Computed properties of Mo3ReTe8 (Pmm2)

The starting structure is that of MoTe2 (P6_3/mmc), with 1/4 of the Mo replaced by Re in one ordered arrangement.

The geometry is from r2SCAN+rVV10 (our DFT code, 500 eV cutoff) under symmetry constraints. Values from rVV10 (our DFT code) follow a separate relaxation.

Computing times, on virtual CPUs of a shared Intel Xeon (Granite Rapids) server
Method | k-points | One run
r2SCAN+rVV10 (our DFT code) | 8×2×5 | 1.9 min on 8 CPUs
r2SCAN+rVV10 (VASP) | 8×2×5 | not given
rVV10 (our DFT code) | 8×2×5 | 2.5 min on 2 CPUs
r2SCAN (our DFT code) | 8×2×5 | 4.5 min on 1 CPU
One run is the wall time to compute the 12-atom cell from scratch, at fixed geometry with those k-points, plus any analysis of its bands, orbitals and charges, which differs between methods.

The density of states is a broadened average over interpolated bands, and can be 20% or more from the value at the Fermi level itself.

{"space_group": "Pmm2 (No. 25)", "abc_angstrom": [3.498, 14.274, 6.154], "angles": [90, 90, 90], "sites": [["Mo", "1c", 0.5, 0, 0.1664], ["Mo", "1d", 0.5, 0.5, 0.7928], ["Mo", "1a", 0, 0, 0.6641], ["Te", "2h", 0.5, 0.3858, 0.1642], ["Te", "2h", 0.5, 0.1257, 0.8337], ["Te", "2g", 0, 0.3637, 0.6695], ["Te", "2g", 0, 0.1266, 0.3326], ["Re", "1b", 0, 0.5, 0.3766]]}

Formation energy (eV/atom): r2SCAN+rVV10 gives −0.189, rVV10 gives −0.073
Density of states within 0.4 eV of E_F (states/eV per atom): r2SCAN+rVV10 gives 0.22, rVV10 gives 0.26